Relaxed structures: NbIr3Al2

In NbIr3Al2, a fraction x of the Al atoms was replaced by Si. Every composition used one cell of 12 atoms with 4 of these sites, and the atoms and the lattice relaxed.

NbIr3Al2 (P4/mmm), relaxed in GAM (VASP):
{"group": "P4/mmm", "cell": {"a": 2.931, "c": 10.027}, "sites": [["Al", "2g", 0, 0, 0.3444], ["Ir", "1d", 0.5, 0.5, 0.5], ["Ir", "2h", 0.5, 0.5, 0.1914], ["Nb", "1a", 0, 0, 0]]}

Nb2Ir6Al3Si (I4mm), relaxed in PBEsol (VASP):
{"group": "I4mm", "cell": {"a": 4.087, "c": 20.07}, "sites": [["Al", "2a", 0, 0, 0.329], ["Al", "2a", 0, 0, 0.672], ["Al", "2a", 0, 0, 0.8282], ["Ir", "4b", 0, 0.5, 0.0983], ["Ir", "4b", 0, 0.5, 0.2475], ["Ir", "4b", 0, 0.5, 0.4044], ["Nb", "2a", 0, 0, 0.5002], ["Nb", "2a", 0, 0, 0.999], ["Si", "2a", 0, 0, 0.1711]]}

Nb2Ir6Al3Si (I4mm), relaxed in GAM (VASP):
{"group": "I4mm", "cell": {"a": 4.11, "c": 20.095}, "sites": [["Al", "2a", 0, 0, 0.3282], ["Al", "2a", 0, 0, 0.6723], ["Al", "2a", 0, 0, 0.8279], ["Ir", "4b", 0, 0.5, 0.0991], ["Ir", "4b", 0, 0.5, 0.2473], ["Ir", "4b", 0, 0.5, 0.4037], ["Nb", "2a", 0, 0, 0.5002], ["Nb", "2a", 0, 0, 0.9996], ["Si", "2a", 0, 0, 0.1715]]}

NbIr3AlSi (I4/mmm), relaxed in PBEsol (VASP):
{"group": "I4/mmm", "cell": {"a": 4.068, "c": 20.132}, "sites": [["Al", "4e", 0, 0, 0.328], ["Ir", "4d", 0, 0.5, 0.25], ["Ir", "8g", 0, 0.5, 0.0987], ["Nb", "2a", 0, 0, 0], ["Nb", "2b", 0, 0, 0.5], ["Si", "4e", 0, 0, 0.1701]]}

NbIr3AlSi (I4/mmm), relaxed in GAM (VASP):
{"group": "I4/mmm", "cell": {"a": 4.085, "c": 20.099}, "sites": [["Al", "4e", 0, 0, 0.3273], ["Ir", "4d", 0, 0.5, 0.25], ["Ir", "8g", 0, 0.5, 0.0999], ["Nb", "2a", 0, 0, 0], ["Nb", "2b", 0, 0, 0.5], ["Si", "4e", 0, 0, 0.1712]]}

Nb2Ir6AlSi3 (I4mm), relaxed in PBEsol (VASP):
{"group": "I4mm", "cell": {"a": 4.035, "c": 20.434}, "sites": [["Al", "2a", 0, 0, 0.828], ["Ir", "4b", 0, 0.5, 0.1004], ["Ir", "4b", 0, 0.5, 0.2472], ["Ir", "4b", 0, 0.5, 0.4026], ["Nb", "2a", 0, 0, 0.5], ["Nb", "2a", 0, 0, 0.9989], ["Si", "2a", 0, 0, 0.1708], ["Si", "2a", 0, 0, 0.331], ["Si", "2a", 0, 0, 0.6708]]}

Nb2Ir6AlSi3 (I4mm), relaxed in GAM (VASP):
{"group": "I4mm", "cell": {"a": 4.065, "c": 20.171}, "sites": [["Al", "2a", 0, 0, 0.8268], ["Ir", "4b", 0, 0.5, 0.1026], ["Ir", "4b", 0, 0.5, 0.2478], ["Ir", "4b", 0, 0.5, 0.3997], ["Nb", "2a", 0, 0, 0.5], ["Nb", "2a", 0, 0, 0.9995], ["Si", "2a", 0, 0, 0.1723], ["Si", "2a", 0, 0, 0.3289], ["Si", "2a", 0, 0, 0.6723]]}

NbIr3Si2 (P4/mmm), relaxed in r2SCAN (VASP):
{"group": "P4/mmm", "cell": {"a": 2.856, "c": 10.284}, "sites": [["Ir", "1d", 0.5, 0.5, 0.5], ["Ir", "2h", 0.5, 0.5, 0.204], ["Nb", "1a", 0, 0, 0], ["Si", "2g", 0, 0, 0.3422]]}

NbIr3Si2 (P4/mmm), relaxed in PBEsol (VASP):
{"group": "P4/mmm", "cell": {"a": 2.842, "c": 10.271}, "sites": [["Ir", "1d", 0.5, 0.5, 0.5], ["Ir", "2h", 0.5, 0.5, 0.2], ["Nb", "1a", 0, 0, 0], ["Si", "2g", 0, 0, 0.3415]]}

NbIr3Si2 (P4/mmm), relaxed in GAM (VASP):
{"group": "P4/mmm", "cell": {"a": 2.875, "c": 10.022}, "sites": [["Ir", "1d", 0.5, 0.5, 0.5], ["Ir", "2h", 0.5, 0.5, 0.2068], ["Nb", "1a", 0, 0, 0], ["Si", "2g", 0, 0, 0.3459]]}
